Relaxed structures: AuGa

Films of AuGa with (001) faces were cut to different thicknesses. Each has the bulk's composition, and bare surfaces. The in-plane lattice was held at the bulk's, and all atoms relaxed.

The (001) surface of AuGa (Pnma), 6.5 Å film, relaxed in PBE (GPAW):
8
Lattice="6.1793 0 0 0 3.7162 0 0 0 18.4625" pbc="T T F"
Ga 4.634 2.787 6.677
Au 0.093 0.929 7.533
Au 2.997 0.929 7.534
Ga 1.544 2.787 8.742
Ga 4.635 0.929 9.72
Au 3.183 2.787 10.929
Au 6.087 2.787 10.929
Ga 1.545 0.929 11.785

The (001) surface of AuGa (Pnma), 9.7 Å film, relaxed in PBE (GPAW):
12
Lattice="6.1793 0 0 0 3.7162 0 0 0 21.6899" pbc="T T F"
Ga 4.714 2.787 6.494
Au 0.159 0.929 7.415
Au 3.09 0.929 7.414
Ga 1.624 2.787 8.622
Ga 4.713 0.929 9.611
Au 0.079 2.787 10.845
Au 3.169 2.787 10.845
Ga 1.624 0.929 12.079
Ga 4.714 2.787 13.068
Au 0 0.929 14.276
Au 3.248 0.929 14.275
Ga 1.624 2.787 15.196

The (001) surface of AuGa (Pnma), 12.9 Å film, relaxed in PBE (GPAW):
16
Lattice="6.1793 0 0 0 3.7162 0 0 0 24.9174" pbc="T T F"
Ga 4.798 2.787 6.629
Au 3.016 0.929 7.245
Au 0.091 0.929 7.78
Ga 1.822 2.787 8.651
Ga 4.342 0.929 9.647
Au 6.121 2.787 10.544
Au 3.042 2.787 11.08
Ga 1.233 0.929 11.958
Ga 4.947 2.787 12.96
Au 3.138 0.929 13.837
Au 0.059 0.929 14.373
Ga 1.838 2.787 15.27
Ga 4.357 0.929 16.266
Au 6.088 2.787 17.137
Au 3.163 2.787 17.672
Ga 1.382 0.929 18.289

The (001) surface of AuGa (Pnma), 16.1 Å film, relaxed in PBE (GPAW):
20
Lattice="6.1793 0 0 0 3.7162 0 0 0 28.1449" pbc="T T F"
Ga 4.884 2.787 6.696
Au 3.083 0.929 7.268
Au 0.143 0.929 7.873
Ga 1.911 2.787 8.679
Ga 4.33 0.929 9.728
Au 6.152 2.787 10.508
Au 3.046 2.787 11.161
Ga 1.162 0.929 11.974
Ga 5.043 2.787 12.967
Au 3.165 0.929 13.692
Au 0.075 0.929 14.453
Ga 1.953 2.787 15.178
Ga 4.251 0.929 16.171
Au 6.136 2.787 16.984
Au 3.062 2.787 17.637
Ga 1.24 0.929 18.417
Ga 5.001 2.787 19.466
Au 3.233 0.929 20.272
Au 6.172 0.929 20.877
Ga 1.794 2.787 21.449
